Relaxed structures: PbS

Films of PbS with (001) faces were cut to different thicknesses. Each has the bulk's composition, and bare surfaces. The in-plane lattice was held at the bulk's, and all atoms relaxed.

The (001) surface of PbS (Fm-3m), 9.0 Å film, relaxed in PBEsol (VASP):
6
Lattice="4.1687 0 0 0 4.1687 0 0 0 19.0075" pbc="T T F"
S 3.126 0 6.637
Pb 1.042 2.084 6.662
Pb 3.126 0 9.504
S 1.042 2.084 9.504
Pb 1.042 2.084 12.345
S 3.126 0 12.371

The (001) surface of PbS (Fm-3m), 9.0 Å film, relaxed in WC (SIESTA):
6
Lattice="4.1979 0 0 0 4.1979 0 0 0 19.0075" pbc="T T F"
S 3.148 0 6.608
Pb 1.049 2.099 6.628
Pb 3.148 0 9.504
S 1.049 2.099 9.504
S 3.148 0 12.4
Pb 1.049 2.099 12.38

The (001) surface of PbS (Fm-3m), 12.0 Å film, relaxed in PBE (GPAW):
8
Lattice="4.2425 0 0 0 4.2425 0 0 0 22.0112" pbc="T T F"
Pb 1.061 2.121 6.526
S 3.182 0 6.6
Pb 3.182 0 9.342
S 1.061 2.121 9.256
Pb 1.061 2.121 12.669
S 3.182 0 12.755
S 1.061 2.121 15.411
Pb 3.182 0 15.485

The (001) surface of PbS (Fm-3m), 12.0 Å film, relaxed in PBEsol (VASP):
8
Lattice="4.1687 0 0 0 4.1687 0 0 0 22.0112" pbc="T T F"
Pb 1.042 2.084 6.643
S 3.126 0 6.698
Pb 3.126 0 9.446
S 1.042 2.084 9.374
S 3.126 0 12.637
Pb 1.042 2.084 12.566
S 1.042 2.084 15.314
Pb 3.126 0 15.369

The (001) surface of PbS (Fm-3m), 12.0 Å film, relaxed in WC (SIESTA):
8
Lattice="4.1979 0 0 0 4.1979 0 0 0 22.0112" pbc="T T F"
Pb 1.049 2.099 6.614
S 3.148 0 6.667
S 1.049 2.099 9.39
Pb 3.148 0 9.457
S 3.148 0 12.621
Pb 1.049 2.099 12.554
S 1.049 2.099 15.344
Pb 3.148 0 15.398

The (001) surface of PbS (Fm-3m), 15.0 Å film, relaxed in PBEsol (VASP):
10
Lattice="4.1687 0 0 0 4.1687 0 0 0 25.015" pbc="T T F"
S 3.126 0 6.71
Pb 1.042 2.084 6.711
Pb 3.126 0 9.512
S 1.042 2.084 9.499
S 3.126 0 12.507
Pb 1.042 2.084 12.507
Pb 3.126 0 15.503
S 1.042 2.084 15.516
S 3.126 0 18.305
Pb 1.042 2.084 18.304

The (001) surface of PbS (Fm-3m), 15.0 Å film, relaxed in WC (SIESTA):
10
Lattice="4.1979 0 0 0 4.1979 0 0 0 25.015" pbc="T T F"
S 3.148 0 6.663
Pb 1.049 2.099 6.659
Pb 3.148 0 9.499
S 1.049 2.099 9.484
S 3.148 0 12.507
Pb 1.049 2.099 12.507
Pb 3.148 0 15.516
S 1.049 2.099 15.531
S 3.148 0 18.352
Pb 1.049 2.099 18.356

The (001) surface of PbS (Fm-3m), 18.0 Å film, relaxed in PBE (GPAW):
12
Lattice="4.2425 0 0 0 4.2425 0 0 0 28.0187" pbc="T T F"
Pb 1.061 2.121 6.521
S 3.182 0 6.57
Pb 3.182 0 9.334
S 1.061 2.121 9.271
S 3.182 0 12.629
Pb 1.061 2.121 12.573
Pb 3.182 0 15.446
S 1.061 2.121 15.39
S 3.182 0 18.748
Pb 1.061 2.121 18.685
S 1.061 2.121 21.449
Pb 3.182 0 21.498

The (001) surface of PbS (Fm-3m), 18.0 Å film, relaxed in PBEsol (VASP):
12
Lattice="4.1687 0 0 0 4.1687 0 0 0 28.0187" pbc="T T F"
S 3.126 0 6.735
Pb 1.042 2.084 6.705
Pb 3.126 0 9.506
S 1.042 2.084 9.458
S 3.126 0 12.616
Pb 1.042 2.084 12.567
S 1.042 2.084 15.403
Pb 3.126 0 15.452
Pb 1.042 2.084 18.513
S 3.126 0 18.561
Pb 3.126 0 21.313
S 1.042 2.084 21.283

The (001) surface of PbS (Fm-3m), 18.0 Å film, relaxed in WC (SIESTA):
12
Lattice="4.1979 0 0 0 4.1979 0 0 0 28.0187" pbc="T T F"
S 3.148 0 6.688
Pb 1.049 2.099 6.659
Pb 3.148 0 9.5
S 1.049 2.099 9.457
Pb 1.049 2.099 12.545
S 3.148 0 12.59
S 1.049 2.099 15.429
Pb 3.148 0 15.474
Pb 1.049 2.099 18.518
S 3.148 0 18.561
S 1.049 2.099 21.331
Pb 3.148 0 21.36
